Relaxed structures: Mg4TaNbN6

Hydrostatic pressure was applied to Mg4TaNbN6. The atoms and the lattice relaxed at each pressure.

Mg4TaNbN6 (Cm), relaxed in SCAN+rVV10 (VASP):
{"group": "Cm", "cell": {"a": 5.928, "b": 10.078, "c": 5.215, "beta": 90.0}, "sites": [["Mg", "4b", 0.1621, 0.1692, 0.5012], ["Mg", "4b", 0.3385, 0.3305, 0.0024], ["N", "2a", 0.1504, 0.5, 0.1213], ["N", "2a", 0.3477, 0, 0.6235], ["N", "4b", 0.1749, 0.1563, 0.1012], ["N", "4b", 0.3252, 0.3441, 0.6006], ["Nb", "2a", 0.1692, 0.5, 0.5024], ["Ta", "2a", 0.3316, 0, 0.0012]]}

Mg4TaNbN6 (started in Cm), at 2.5 GPa, relaxed in r2SCAN (our DFT code):
{"group": "Amm2", "cell": {"a": 4.309, "b": 10.517, "c": 6.379}, "sites": [["Mg", "4d", 0, 0.1716, 0.8418], ["Mg", "4e", 0.5, 0.1717, 0.1586], ["N", "2a", 0, 0, 0.6448], ["N", "2b", 0.5, 0, 0.3525], ["N", "4d", 0, 0.1567, 0.1706], ["N", "4e", 0.5, 0.1558, 0.8297], ["Nb", "2b", 0.5, 0, 0.6756], ["Ta", "2a", 0, 0, 0.3258]]}

Mg4TaNbN6 (Cm), at 2.5 GPa, relaxed in PBEsol (our DFT code):
{"group": "Cm", "cell": {"a": 6.382, "b": 10.499, "c": 4.293, "beta": 90.0}, "sites": [["Mg", "4b", 0.1582, 0.1717, 0.4451], ["Mg", "4b", 0.3421, 0.3286, 0.9451], ["N", "2a", 0.1451, 0.5, 0.945], ["N", "2a", 0.3527, 0, 0.445], ["N", "4b", 0.1706, 0.1568, 0.9451], ["N", "4b", 0.3295, 0.3443, 0.4451], ["Nb", "2a", 0.1744, 0.5, 0.4451], ["Ta", "2a", 0.327, 0, 0.945]]}

Mg4TaNbN6 (started in Cm), at 2.5 GPa, relaxed in SCAN+rVV10 (VASP):
{"group": "Amm2", "cell": {"a": 4.298, "b": 10.453, "c": 6.354}, "sites": [["Mg", "4d", 0, 0.1716, 0.8418], ["Mg", "4e", 0.5, 0.1716, 0.1585], ["N", "2a", 0, 0, 0.6456], ["N", "2b", 0.5, 0, 0.352], ["N", "4d", 0, 0.157, 0.1699], ["N", "4e", 0.5, 0.1563, 0.8303], ["Nb", "2b", 0.5, 0, 0.6756], ["Ta", "2a", 0, 0, 0.3258]]}

Mg4TaNbN6 (started in Cm), at 5 GPa, relaxed in r2SCAN (our DFT code):
{"group": "Amm2", "cell": {"a": 4.294, "b": 10.448, "c": 6.35}, "sites": [["Mg", "4d", 0, 0.1717, 0.8419], ["Mg", "4e", 0.5, 0.1718, 0.1584], ["N", "2a", 0, 0, 0.6455], ["N", "2b", 0.5, 0, 0.3519], ["N", "4d", 0, 0.1573, 0.1698], ["N", "4e", 0.5, 0.1563, 0.8305], ["Nb", "2b", 0.5, 0, 0.6758], ["Ta", "2a", 0, 0, 0.3256]]}

Mg4TaNbN6 (started in Cm), at 5 GPa, relaxed in PBEsol (our DFT code):
{"group": "Amm2", "cell": {"a": 4.278, "b": 10.425, "c": 6.353}, "sites": [["Mg", "4d", 0, 0.1714, 0.8422], ["Mg", "4e", 0.5, 0.1718, 0.158], ["N", "2a", 0, 0, 0.6458], ["N", "2b", 0.5, 0, 0.3521], ["N", "4d", 0, 0.1574, 0.1698], ["N", "4e", 0.5, 0.1563, 0.8303], ["Nb", "2b", 0.5, 0, 0.6746], ["Ta", "2a", 0, 0, 0.3268]]}

Mg4TaNbN6 (started in Cm), at 5 GPa, relaxed in SCAN+rVV10 (VASP):
{"group": "Amm2", "cell": {"a": 4.283, "b": 10.385, "c": 6.328}, "sites": [["Mg", "4d", 0, 0.1717, 0.8419], ["Mg", "4e", 0.5, 0.1717, 0.1583], ["N", "2a", 0, 0, 0.6463], ["N", "2b", 0.5, 0, 0.3515], ["N", "4d", 0, 0.1575, 0.1691], ["N", "4e", 0.5, 0.1568, 0.831], ["Nb", "2b", 0.5, 0, 0.6758], ["Ta", "2a", 0, 0, 0.3257]]}

Mg4TaNbN6 (started in Cm), at 7.5 GPa, relaxed in r2SCAN (our DFT code):
{"group": "Amm2", "cell": {"a": 4.279, "b": 10.381, "c": 6.325}, "sites": [["Mg", "4d", 0, 0.1718, 0.8421], ["Mg", "4e", 0.5, 0.1719, 0.1583], ["N", "2a", 0, 0, 0.646], ["N", "2b", 0.5, 0, 0.3514], ["N", "4d", 0, 0.1578, 0.169], ["N", "4e", 0.5, 0.1568, 0.8312], ["Nb", "2b", 0.5, 0, 0.676], ["Ta", "2a", 0, 0, 0.3254]]}

Mg4TaNbN6 (started in Cm), at 7.5 GPa, relaxed in PBEsol (our DFT code):
{"group": "Amm2", "cell": {"a": 4.262, "b": 10.355, "c": 6.328}, "sites": [["Mg", "4d", 0, 0.1715, 0.8424], ["Mg", "4e", 0.5, 0.1719, 0.1578], ["N", "2a", 0, 0, 0.6465], ["N", "2b", 0.5, 0, 0.3516], ["N", "4d", 0, 0.1579, 0.169], ["N", "4e", 0.5, 0.1568, 0.8311], ["Nb", "2b", 0.5, 0, 0.6748], ["Ta", "2a", 0, 0, 0.3266]]}

Mg4TaNbN6 (started in Cm), at 7.5 GPa, relaxed in SCAN+rVV10 (VASP):
{"group": "Amm2", "cell": {"a": 4.268, "b": 10.322, "c": 6.305}, "sites": [["Mg", "4d", 0, 0.1717, 0.8421], ["Mg", "4e", 0.5, 0.1718, 0.1581], ["N", "2a", 0, 0, 0.6469], ["N", "2b", 0.5, 0, 0.3511], ["N", "4d", 0, 0.158, 0.1684], ["N", "4e", 0.5, 0.1573, 0.8317], ["Nb", "2b", 0.5, 0, 0.6759], ["Ta", "2a", 0, 0, 0.3255]]}

Mg4TaNbN6 (Cm), at 10 GPa, relaxed in r2SCAN (our DFT code):
{"group": "Cm", "cell": {"a": 6.301, "b": 10.319, "c": 4.264, "beta": 90.0}, "sites": [["Mg", "4b", 0.1581, 0.172, 0.5549], ["Mg", "4b", 0.3422, 0.3282, 0.0549], ["N", "2a", 0.1466, 0.5, 0.055], ["N", "2a", 0.3509, 0, 0.5551], ["N", "4b", 0.1683, 0.1583, 0.0549], ["N", "4b", 0.3319, 0.3427, 0.5549], ["Nb", "2a", 0.1762, 0.5, 0.5549], ["Ta", "2a", 0.3252, 0, 0.0549]]}

Mg4TaNbN6 (Cm), at 10 GPa, relaxed in PBEsol (our DFT code):
{"group": "Cm", "cell": {"a": 6.305, "b": 10.288, "c": 4.248, "beta": 90.0}, "sites": [["Mg", "4b", 0.1576, 0.172, 0.5549], ["Mg", "4b", 0.3426, 0.3285, 0.0549], ["N", "2a", 0.147, 0.5, 0.0549], ["N", "2a", 0.3511, 0, 0.5549], ["N", "4b", 0.1681, 0.1584, 0.055], ["N", "4b", 0.3319, 0.3427, 0.555], ["Nb", "2a", 0.175, 0.5, 0.5548], ["Ta", "2a", 0.3265, 0, 0.0549]]}

Mg4TaNbN6 (Cm), at 10 GPa, relaxed in SCAN+rVV10 (VASP):
{"group": "Cm", "cell": {"a": 6.282, "b": 10.262, "c": 4.254, "beta": 90.01}, "sites": [["Mg", "4b", 0.158, 0.1718, 0.5549], ["Mg", "4b", 0.3422, 0.3282, 0.055], ["N", "2a", 0.1474, 0.5, 0.0549], ["N", "2a", 0.3507, 0, 0.5549], ["N", "4b", 0.1677, 0.1584, 0.0553], ["N", "4b", 0.3323, 0.3422, 0.5552], ["Nb", "2a", 0.1761, 0.5, 0.5547], ["Ta", "2a", 0.3254, 0, 0.0539]]}
